Relaxed structures: W2MoN3

Films of W2MoN3 with (10-10) faces were cut to different thicknesses. Each has the bulk's composition, and bare surfaces. Indices refer to the conventional cell of the ordered crystal (P-62m). On the hexagonal axes of the simpler crystal in which Mo and W aren't told apart, (10-10) is of the type {11-20}. The in-plane lattice was held at the bulk's, and all atoms relaxed.

W2MoN3 (P-62m), relaxed in PBE (Quantum ESPRESSO):
{"group": "P-62m", "cell": {"a": 4.973, "c": 2.884}, "sites": [["Mo", "1b", 0, 0, 0.5], ["N", "3f", 0, 0.6609, 0], ["W", "2d", "1/3", "2/3", 0.5]]}

The (10-10) surface of W2MoN3 (P-62m), 4.3 Å film, relaxed in PBE (Quantum ESPRESSO):
6
Lattice="4.9727 0 0 0 2.8841 0 0 0 15.9263" pbc="T T F"
N 3.381 0 6.599
W 4.854 1.442 6.682
N 0.898 0 7.963
Mo 2.523 1.442 7.963
W 4.854 1.442 9.244
N 3.381 0 9.327

The (10-10) surface of W2MoN3 (P-62m), 8.6 Å film, relaxed in PBE (Quantum ESPRESSO):
12
Lattice="4.9727 0 0 0 2.8841 0 0 0 20.2369" pbc="T T F"
N 3.349 0 6.576
W 4.841 1.442 6.705
N 0.856 0 7.947
Mo 2.509 1.442 7.88
N 3.339 0 9.434
W 0.025 1.442 9.403
N 0.852 0 10.803
W 2.512 1.442 10.834
N 3.342 0 12.29
Mo 0.023 1.442 12.357
W 2.355 1.442 13.532
N 0.862 0 13.661

The (10-10) surface of W2MoN3 (P-62m), 12.9 Å film, relaxed in PBE (Quantum ESPRESSO):
18
Lattice="4.9727 0 0 0 2.8841 0 0 0 24.5476" pbc="T T F"
N 3.357 0 6.58
W 4.842 1.442 6.695
N 0.849 0 7.946
Mo 2.509 1.442 7.891
N 3.331 0 9.427
W 0.025 1.442 9.39
N 0.846 0 10.809
W 2.491 1.442 10.821
N 3.281 0 12.274
Mo 0.003 1.442 12.274
N 0.846 0 13.738
W 2.491 1.442 13.726
N 3.331 0 15.121
W 0.025 1.442 15.158
N 0.849 0 16.602
Mo 2.509 1.442 16.656
W 4.842 1.442 17.852
N 3.357 0 17.968

The (10-10) surface of W2MoN3 (P-62m), 17.2 Å film, relaxed in PBE (Quantum ESPRESSO):
24
Lattice="4.9727 0 0 0 2.8841 0 0 0 28.8582" pbc="T T F"
N 3.355 0 6.585
W 4.841 1.442 6.7
N 0.852 0 7.947
Mo 2.507 1.442 7.898
N 3.333 0 9.433
W 0.021 1.442 9.39
N 0.847 0 10.81
W 2.489 1.442 10.822
N 3.281 0 12.277
Mo 0.002 1.442 12.297
N 0.846 0 13.735
W 2.49 1.442 13.713
N 3.332 0 15.124
W 0.003 1.442 15.145
N 0.795 0 16.581
Mo 2.488 1.442 16.561
N 3.334 0 18.049
W 0.003 1.442 18.037
N 0.847 0 19.425
W 2.507 1.442 19.468
N 3.338 0 20.911
Mo 0.021 1.442 20.96
W 2.355 1.442 22.158
N 0.869 0 22.273
